Relaxed structures: Nb3Ir

In Nb3Ir, one Ir atom in 8 was replaced by Na, Si or Ta. All runs used one cell of 32 atoms, in which the atoms and the lattice relaxed.

Na substituting for Ir in Nb3Ir (Pm-3n), 1 in 8, relaxed in r2SCAN (VASP):
{"group": "Im-3", "cell": {"a": 10.332}, "sites": [["Ir", "6b", 0, 0, 0.5], ["Ir", "8c", 0.25, 0.25, 0.25], ["Na", "2a", 0, 0, 0], ["Nb", "24g", 0, 0.2508, 0.3751], ["Nb", "24g", 0, 0.2567, 0.1271]]}

Na substituting for Ir in Nb3Ir (Pm-3n), 1 in 8, relaxed in PBEsol (VASP):
{"group": "Im-3", "cell": {"a": 10.252}, "sites": [["Ir", "6b", 0, 0, 0.5], ["Ir", "8c", 0.25, 0.25, 0.25], ["Na", "2a", 0, 0, 0], ["Nb", "24g", 0, 0.2506, 0.3749], ["Nb", "24g", 0, 0.257, 0.1272]]}

Si substituting for Ir in Nb3Ir (Pm-3n), 1 in 8, relaxed in r2SCAN (VASP):
{"group": "Im-3", "cell": {"a": 10.279}, "sites": [["Ir", "6b", 0, 0, 0.5], ["Ir", "8c", 0.25, 0.25, 0.25], ["Nb", "24g", 0, 0.2451, 0.1268], ["Nb", "24g", 0, 0.2508, 0.3762], ["Si", "2a", 0, 0, 0]]}

Si substituting for Ir in Nb3Ir (Pm-3n), 1 in 8, relaxed in PBEsol (VASP):
{"group": "Im-3", "cell": {"a": 10.202}, "sites": [["Ir", "6b", 0, 0, 0.5], ["Ir", "8c", 0.25, 0.25, 0.25], ["Nb", "24g", 0, 0.2458, 0.1266], ["Nb", "24g", 0, 0.2511, 0.3759], ["Si", "2a", 0, 0, 0]]}

Ta substituting for Ir in Nb3Ir (Pm-3n), 1 in 8, relaxed in r2SCAN (VASP):
{"group": "Im-3", "cell": {"a": 10.324}, "sites": [["Ir", "6b", 0, 0, 0.5], ["Ir", "8c", 0.25, 0.25, 0.25], ["Nb", "24g", 0, 0.2508, 0.376], ["Nb", "24g", 0, 0.2512, 0.1264], ["Ta", "2a", 0, 0, 0]]}

Ta substituting for Ir in Nb3Ir (Pm-3n), 1 in 8, relaxed in PBEsol (VASP):
{"group": "Im-3", "cell": {"a": 10.245}, "sites": [["Ir", "6b", 0, 0, 0.5], ["Ir", "8c", 0.25, 0.25, 0.25], ["Nb", "24g", 0, 0.2508, 0.3757], ["Nb", "24g", 0, 0.2518, 0.1261], ["Ta", "2a", 0, 0, 0]]}
